Relaxed structures: BiPO4

The amount of Si in BiPO4 was varied, by putting it in place of one P atom in cells of 48 and 24 atoms. In each cell the atoms and the lattice relaxed.

BiPO4 (P21/c), relaxed in r2SCAN+D4 (our DFT code):
{"group": "P2_1/c", "cell": {"a": 6.467, "b": 6.941, "c": 8.153, "beta": 126.61}, "sites": [["Bi", "4e", 0.196, 0.1442, 0.2849], ["O", "4e", 0.141, 0.6577, 0.623], ["O", "4e", 0.1828, 0.506, 0.24], ["O", "4e", 0.3541, 0.6021, 0.0369], ["O", "4e", 0.4051, 0.2045, 0.1148], ["P", "4e", 0.3157, 0.6623, 0.2018]]}

BiPO4 (P21/c), relaxed in HSE06 (our DFT code):
{"group": "P2_1/c", "cell": {"a": 6.487, "b": 6.975, "c": 8.161, "beta": 126.09}, "sites": [["Bi", "4e", 0.2022, 0.1396, 0.2874], ["O", "4e", 0.1454, 0.6569, 0.6246], ["O", "4e", 0.1791, 0.5084, 0.2388], ["O", "4e", 0.3563, 0.5993, 0.04], ["O", "4e", 0.4095, 0.2035, 0.1158], ["P", "4e", 0.3146, 0.6623, 0.2026]]}

BiPO4 (P21/c), relaxed in LC-ωPBE (VASP):
{"group": "P2_1/c", "cell": {"a": 6.447, "b": 6.936, "c": 8.129, "beta": 126.39}, "sites": [["Bi", "4e", 0.1981, 0.141, 0.2875], ["O", "4e", 0.1456, 0.6573, 0.6259], ["O", "4e", 0.1824, 0.5069, 0.239], ["O", "4e", 0.3565, 0.6005, 0.0393], ["O", "4e", 0.4063, 0.2045, 0.1148], ["P", "4e", 0.3166, 0.6624, 0.2029]]}

Si substituting for P in BiPO4 (P21/c), 12.5% Si, relaxed in r2SCAN (our DFT code):
48
Lattice="-4.8588 0.0036 6.5345 6.4792 6.9735 -0.0003 -6.5403 7.0303 -0.0368" pbc="T T T"
O 2.102 4.164 0.24
O 2.116 11.16 0.209
O -4.453 8.42 0.716
O 0.195 12.93 0.734
O 0.364 5.906 0.764
O 2.053 8.434 0.756
P 1.057 4.631 1.302
Si 0.985 11.622 1.313
Bi -2.403 4.525 1.403
Bi -2.297 11.433 1.406
O -0.013 3.574 1.559
O -0.143 10.49 1.579
O -2.46 7.101 1.668
O 4.053 7.102 1.681
Bi -6.658 7.936 1.731
Bi -0.118 8.02 1.836
P -3.536 8.157 1.925
P 2.979 8.151 1.958
O -2.819 9.43 2.427
O -2.806 2.453 2.48
O 1.949 4.919 2.524
O -4.47 4.994 2.538
O -4.566 7.727 3.013
O 1.941 7.694 3.029
O -6.855 6.295 3.451
O -0.351 6.289 3.499
O -0.365 9.033 3.999
O -6.878 9.068 3.998
O -2.13 11.576 4.03
O -2.082 4.554 4.064
P -7.89 5.878 4.548
P -1.382 5.835 4.579
Bi -4.752 6.007 4.585
Bi 1.699 5.991 4.695
O -8.955 6.942 4.794
O -2.471 6.877 4.828
O -4.882 3.448 4.923
O -4.922 10.473 4.948
Bi -2.535 2.523 5.114
P -5.939 2.38 5.197
P -5.971 9.381 5.194
Bi -2.595 9.571 5.171
O -5.202 1.128 5.744
O -6.973 5.596 5.747
O -5.223 8.145 5.741
O -0.458 5.563 5.777
O -6.985 2.819 6.266
O -7.034 9.829 6.255

Si substituting for P in BiPO4 (P21/c), 12.5% Si, relaxed in PBEsol (our DFT code):
48
Lattice="-4.8438 0.0014 6.5233 6.4656 6.9575 0.0021 -6.5188 7.0068 -0.038" pbc="T T T"
O 2.106 4.158 0.229
O 2.123 11.137 0.194
O 0.336 5.883 0.747
O -4.44 8.398 0.712
O 0.175 12.888 0.715
O 2.05 8.41 0.757
P 1.052 4.616 1.297
Si 0.983 11.585 1.304
Bi -2.395 4.525 1.41
Bi -2.299 11.433 1.406
O -0.014 3.545 1.57
O -0.144 10.444 1.583
O -2.439 7.065 1.662
O 4.053 7.058 1.681
Bi -6.625 7.935 1.734
Bi -0.113 8.016 1.824
P -3.517 8.13 1.927
P 2.981 8.12 1.964
O -2.787 9.399 2.443
O -2.765 2.434 2.49
O 1.961 4.919 2.514
O -4.45 4.979 2.529
O -4.561 7.705 3.014
O 1.934 7.68 3.042
O -6.826 6.27 3.431
O -0.341 6.271 3.484
O -2.101 4.549 4.042
O -6.858 9.031 3.989
O -0.369 9.008 4
O -2.141 11.548 4.007
P -7.87 5.86 4.533
P -1.382 5.826 4.565
Bi -4.74 5.971 4.597
Bi 1.698 5.965 4.708
O -8.936 6.934 4.79
O -2.47 6.881 4.824
O -4.853 3.45 4.908
O -4.889 10.449 4.929
Bi -2.522 2.495 5.095
Bi -2.574 9.524 5.146
P -5.913 2.374 5.195
P -5.941 9.352 5.189
O -5.156 1.125 5.743
O -6.941 5.572 5.734
O -5.178 8.117 5.743
O -0.454 5.545 5.77
O -6.96 2.803 6.274
O -7.011 9.793 6.254

Si substituting for P in BiPO4 (P21/c), 12.5% Si, relaxed in r2SCAN+D4 (our DFT code):
48
Lattice="-4.8538 0.0002 6.5151 6.4618 6.9436 -0.0119 -6.5172 6.995 -0.0281" pbc="T T T"
O 2.098 4.154 0.225
O 2.117 11.114 0.194
O -4.446 8.383 0.716
O 2.04 8.393 0.744
O 0.198 12.872 0.723
O 0.351 5.876 0.758
P 1.056 4.608 1.293
Si 0.99 11.568 1.301
Bi -2.39 4.512 1.405
Bi -2.29 11.397 1.403
O -0.005 3.544 1.555
O -0.136 10.436 1.572
O -2.457 7.06 1.662
O 4.033 7.053 1.664
Bi -6.64 7.914 1.736
Bi -0.125 7.994 1.823
P -3.529 8.119 1.922
P 2.967 8.108 1.943
O -2.806 9.386 2.423
O -2.787 2.434 2.472
O 1.954 4.9 2.508
O -4.448 4.967 2.536
O -4.557 7.694 3.011
O 1.931 7.666 3.019
O -6.833 6.257 3.441
O -0.349 6.255 3.481
O -2.085 4.532 4.046
O -6.869 9.02 3.985
O -0.38 8.99 3.979
O -2.133 11.524 4.012
P -7.866 5.848 4.54
P -1.378 5.807 4.561
Bi -4.736 5.965 4.584
Bi 1.699 5.956 4.683
O -8.924 6.917 4.791
O -2.461 6.853 4.816
O -4.882 3.439 4.904
O -4.917 10.425 4.929
Bi -2.54 2.496 5.09
Bi -2.598 9.513 5.144
P -5.933 2.368 5.184
P -5.962 9.333 5.18
O -5.186 1.122 5.726
O -6.948 5.565 5.737
O -5.209 8.1 5.726
O -0.455 5.53 5.757
O -7.023 9.771 6.243
O -6.973 2.795 6.258

Si substituting for P in BiPO4 (P21/c), 25% Si, spin-polarized, relaxed in r2SCAN (our DFT code):
24
Lattice="-6.525 0.0443 -0.0292 -1.6659 0.0389 -6.5443 0.0476 -7.0062 0.0293" pbc="T T T"
O -6.011 -2.798 -6.312
O -6.04 -5.552 -5.788
O -7.891 -0.975 -5.787
Si -7.13 -2.305 -5.215
Bi -4.005 -2.493 -5.121
O -1.781 -3.452 -4.959
O -4 -6.798 -4.827
Bi -1.703 -6.03 -4.74
P -5.119 -5.781 -4.574
O -4.464 -4.482 -4.068
O -6.126 -1.989 -3.97
O -6.137 -6.249 -3.495
O -1.962 -0.693 -3.046
O -1.916 -4.942 -2.518
O -3.691 -2.422 -2.483
P -3.002 -1.134 -1.962
Bi -6.4 -0.962 -1.936
O -4.094 -0.092 -1.74
O -6.51 -3.488 -1.573
Bi -4.18 -4.4 -1.368
P -1.042 -4.618 -1.303
O -2.095 -1.398 -0.755
O -0.3 -5.852 -0.728
O -2.12 -4.173 -0.263

Si substituting for P in BiPO4 (P21/c), 25% Si, spin-polarized, relaxed in PBEsol (our DFT code):
24
Lattice="-6.5144 0.0421 -0.0278 -1.6619 0.0414 -6.5339 0.0453 -6.9789 0.0326" pbc="T T T"
O -5.987 -2.778 -6.314
O -6.036 -5.52 -5.777
O -7.901 -0.983 -5.805
Si -7.126 -2.308 -5.215
Bi -3.997 -2.457 -5.097
O -1.771 -3.473 -4.948
O -4 -6.801 -4.817
Bi -1.694 -5.971 -4.723
P -5.11 -5.766 -4.557
O -4.43 -4.476 -4.038
O -6.115 -1.979 -3.966
O -6.149 -6.219 -3.479
O -1.958 -0.685 -3.048
O -1.926 -4.916 -2.514
O -3.708 -2.406 -2.493
P -3.005 -1.122 -1.962
Bi -6.405 -0.965 -1.893
O -4.099 -0.071 -1.722
O -6.487 -3.462 -1.577
Bi -4.164 -4.402 -1.376
P -1.034 -4.595 -1.299
O -2.084 -1.394 -0.753
O -0.274 -5.831 -0.73
O -2.112 -4.164 -0.247

Si substituting for P in BiPO4 (P21/c), 25% Si, spin-polarized, relaxed in r2SCAN+D4 (our DFT code):
24
Lattice="-6.5037 0.0432 -0.0194 -1.6508 0.042 -6.5137 0.0465 -6.9692 0.0328" pbc="T T T"
O -5.981 -2.771 -6.286
O -6.023 -5.517 -5.751
O -7.859 -0.966 -5.755
Si -7.095 -2.293 -5.183
Bi -3.982 -2.464 -5.087
O -1.759 -3.444 -4.931
O -3.987 -6.772 -4.8
Bi -1.695 -5.978 -4.708
P -5.099 -5.75 -4.542
O -4.431 -4.459 -4.04
O -6.088 -1.975 -3.944
O -6.115 -6.206 -3.458
O -1.948 -0.693 -3.036
O -1.924 -4.922 -2.505
O -3.68 -2.407 -2.468
P -2.985 -1.125 -1.95
Bi -6.37 -0.962 -1.899
O -4.07 -0.08 -1.719
O -6.498 -3.466 -1.563
Bi -4.173 -4.389 -1.362
P -1.045 -4.595 -1.295
O -0.296 -5.824 -0.722
O -2.074 -1.391 -0.746
O -2.118 -4.159 -0.252

Si substituting for P in BiPO4 (P21/c), 25% Si, spin-polarized, relaxed in HSE06 (our DFT code):
24
Lattice="-6.4872 -0.0149 -0.0833 -1.7105 -0.0155 -6.5571 -0.0169 -7.1649 -0.0131" pbc="T T T"
O -6.065 -2.987 -6.367
O -6.106 -5.729 -5.882
O -7.834 -1.026 -5.886
Si -7.125 -2.342 -5.293
Bi -4.143 -2.711 -5.19
O -4.098 -7.032 -4.922
O -1.883 -3.364 -4.888
Bi -1.864 -6.322 -4.765
P -5.2 -6 -4.681
O -4.531 -4.7 -4.156
O -6.07 -2.1 -4.081
O -6.21 -6.498 -3.612
O -1.984 -0.744 -3.055
O -1.954 -5.039 -2.555
O -3.703 -2.518 -2.524
P -3.022 -1.234 -1.99
Bi -6.348 -0.932 -1.957
O -4.111 -0.186 -1.777
O -6.464 -3.726 -1.619
Bi -4.17 -4.523 -1.434
P -1.063 -4.766 -1.349
O -0.377 -6.051 -0.814
O -2.14 -1.502 -0.769
O -2.11 -4.313 -0.275

Si substituting for P in BiPO4 (P21/c), 25% Si, spin-polarized, relaxed in LC-ωPBE (our DFT code):
24
Lattice="-6.5538 0.0301 -0.0485 -1.6929 0.0073 -6.5169 0.0321 -7.1114 -0.0011" pbc="T T T"
O -6.022 -2.851 -6.329
O -6.108 -5.643 -5.834
O -7.955 -1.052 -5.802
Si -7.095 -2.28 -5.247
Bi -4.165 -2.561 -5.106
O -1.655 -3.535 -4.853
O -4.118 -6.938 -4.844
Bi -1.845 -6.305 -4.728
P -5.218 -5.897 -4.62
O -4.562 -4.602 -4.1
O -6.132 -2.03 -3.998
O -6.242 -6.404 -3.562
O -2.014 -0.709 -3.054
O -1.885 -4.912 -2.553
O -3.699 -2.48 -2.496
P -3.044 -1.181 -1.971
Bi -6.422 -0.862 -1.927
O -4.152 -0.152 -1.778
O -6.461 -3.642 -1.472
Bi -4.149 -4.441 -1.394
P -1.026 -4.704 -1.312
O -0.38 -6.024 -0.814
O -2.156 -1.428 -0.765
O -2.071 -4.255 -0.241
